Computed properties of CuBiH4 (Cmmm)

CuBiH4 was built from CuSbH4 (Cmmm; itself made from MgF2 by substitution) by replacing Sb by Bi.

Structure relaxed by rev-vdW-DF2 in the program VASP.

Computing times, on virtual CPUs of a shared server
Method | k-points | One run
rev-vdW-DF2 (VASP) | 8×8×12 | not given
rSCAN (GPAW) | 8×8×12 | 4.8 min on 2 CPUs
One run is the wall time to compute the 6-atom cell from scratch, at fixed geometry with those k-points, plus any analysis of its bands, orbitals and charges, which differs between methods.

A machine-learned potential finds that this structure, once disturbed, distorts and gains at least 125 meV per atom. The density of states is a broadened average over interpolated bands, and can be 20% or more from the value at the Fermi level itself.

Orthorhombic, Cmmm (No. 65), with a = 6.365 Å, b = 7.041 Å, c = 3.044 Å
H 4g (0.341, 0, 0), 4j (0, 0.270, 1/2)
Cu 2c (0, 1/2, 1/2)
Bi 2a (0, 0, 0)

Property | rev-vdW-DF2
Formation energy (eV/atom) | 0.511
Volume per atom (Å³) | 11.37
Density of states at E_F (states/eV per atom) | 0.21

It has no band gap in rev-vdW-DF2. Local-orbital LDA in the program SIESTA disagrees on the formation energy, giving 0.341 eV/atom.

At 0 K, local-orbital LDA in the program SIESTA finds it unstable, with imaginary vibration at the zone centre (down to 436i cm⁻¹). In rev-vdW-DF2 it is unstable against its elements.